Ta3CoAl2C (Fd-3m)

The starting structure is Materials Project mp-510486.

Method
VASP relaxed the atoms and the lattice in PBE, with PBE PAW potentials (C, Al, Co, Ta_pv), a 520 eV cutoff, Gaussian smearing of 0.1 eV and 4×4×4 k-points along the computed cell's own vectors. The spins are collinear and spin–orbit coupling is left out, so no moment has an orbital part. An atom's moment is the part within a sphere round it, so the atoms' moments needn't add up to the cell's.

Computing times, on virtual CPUs of a shared Intel Xeon server
Method | k-points | Work | Runs | Total CPU time
PBE (VASP) | 4×4×4 | 1 cell of 28 atoms, relaxed | 4 | 2.6 h
A total includes any relaxation, mostly from another method's geometry, and further runs for band edges, spin states, other properties or references, whose cells and meshes can differ.

The PBE formation energy is against the pure elements, each relaxed by the same method, and has no fitted corrections. In a test on known compounds, such values lay typically 0.05 eV per atom from measured enthalpies, and over 0.18 in one case of ten. It doesn't show whether the crystal is stable against other compounds.

Structure
The crystal is cubic (Fd-3m). Its 28-atom cell in fractional coordinates:
a, b, c = 8.206, 8.206, 8.206 Å; α, β, γ = 60°, 60°, 60°
C 0.625 0.625 0.625
C 0.125 0.625 0.625
C 0.625 0.125 0.625
C 0.625 0.625 0.125
Al 0.9182 0.9182 0.9182
Al 0.0046 0.3318 0.3318
Al 0.3318 0.0046 0.3318
Al 0.3318 0.3318 0.0046
Al 0.9182 0.2454 0.9182
Al 0.9182 0.9182 0.2454
Al 0.2454 0.9182 0.9182
Al 0.3318 0.3318 0.3318
Co 0.125 0.125 0.125
Co 0.625 0.125 0.125
Co 0.125 0.625 0.125
Co 0.125 0.125 0.625
Ta 0.5613 0.9387 0.5613
Ta 0.3113 0.6887 0.6887
Ta 0.6887 0.3113 0.3113
Ta 0.3113 0.6887 0.3113
Ta 0.6887 0.6887 0.3113
Ta 0.3113 0.3113 0.6887
Ta 0.5613 0.5613 0.9387
Ta 0.9387 0.5613 0.5613
Ta 0.5613 0.9387 0.9387
Ta 0.9387 0.9387 0.5613
Ta 0.6887 0.3113 0.6887
Ta 0.9387 0.5613 0.9387

Spin moments in μB, in the same order of atoms:
PBE: 0.00 0.00 0.00 0.00 0.00 0.00 0.00 0.00 0.00 0.00 0.00 0.00 0.00 0.00 0.00 0.00 0.00 0.00 0.00 0.00 0.00 0.00 0.00 0.00 0.00 0.00 0.00 0.00

Results
Net spin moment of the 28-atom cell: PBE gives 0.00 μB
Formation energy: PBE gives −0.578 eV/atom
Volume: PBE gives 13.96 Å³ per atom

In PBE the state given has no atom with a moment of 0.1 μB or more, and no gap or one of under 0.1 eV. Its spins started with sizes of 2.5 μB on Co. The crystal was first relaxed from a start with parallel spins, and two other patterns of signs were then tried at that geometry. Both ended with much the same moments as the first. An order that wasn't tried may lie lower. The relaxation kept the symmetry of the atoms and their starting spins. Any distortions of under 0.02 Å were then averaged out.